PdAuSn6Bi2 (C2)

This crystal was modelled from NiAuSn6Bi2 (C2; itself made from AuSn4 by substitution) by replacing Ni by Pd.

How was it computed?
The DFT code relaxed the cell in PBEsol, with the DFT code's soft PAW datasets, plane waves to 420 eV, Gaussian smearing of 0.1 eV. A copy was also relaxed with the machine-learned potential MACE-MPA-0 and r2SCAN+rVV10.

Computing times, on virtual CPUs of a shared Intel Xeon (Granite Rapids) server
Method | k-points | One run
PBEsol | 6×6×5 | 3.7 min on 2 CPUs
r2SCAN+rVV10 | 6×6×5 | 1.8 min on 4 CPUs
MACE-MPA-0 | n/a | under 1 s on 1 CPU
One run is the wall time to compute the 10-atom cell from scratch, at fixed geometry with those k-points, plus any analysis of its bands, orbitals and charges, which differs between methods.

The density of states is a broadened average over interpolated bands, and can be 20% or more from the value at the Fermi level itself.

Where are the atoms?
The crystal is monoclinic (C2). Its primitive cell in JSON:
{"lattice_angstrom": [[0.005, -3.2754, 5.9139], [0.005, -3.2754, -5.9139], [6.517, -0.003, 0.0]], "species": ["Pd", "Sn", "Sn", "Sn", "Sn", "Sn", "Sn", "Au", "Bi", "Bi"], "fractional": [[0.0056, 0.9944, 0.0], [0.5576, 0.781, 0.8448], [0.219, 0.4424, 0.1552], [0.0315, 0.2806, 0.6727], [0.7194, 0.9685, 0.3273], [0.971, 0.7032, 0.6715], [0.2968, 0.029, 0.3285], [0.4963, 0.5037, 0.5], [0.4654, 0.1821, 0.8301], [0.8179, 0.5346, 0.1699]]}

What does the calculation predict?
Property | PBEsol | MACE-MPA-0 | r2SCAN+rVV10
Formation energy (eV/atom) | −0.169 | −0.132 | −0.068
Volume per atom (Å³) | 25.25 | 26.60 | 25.48
Bulk modulus (GPa) | n/a | 48 | n/a
Density of states at E_F (states/eV per atom) | 0.45 | n/a | 0.41

It has no band gap in PBEsol.

What is known of its stability?
At 0 K, MACE-MPA-0 finds no imaginary vibration in a supercell of 80 atoms.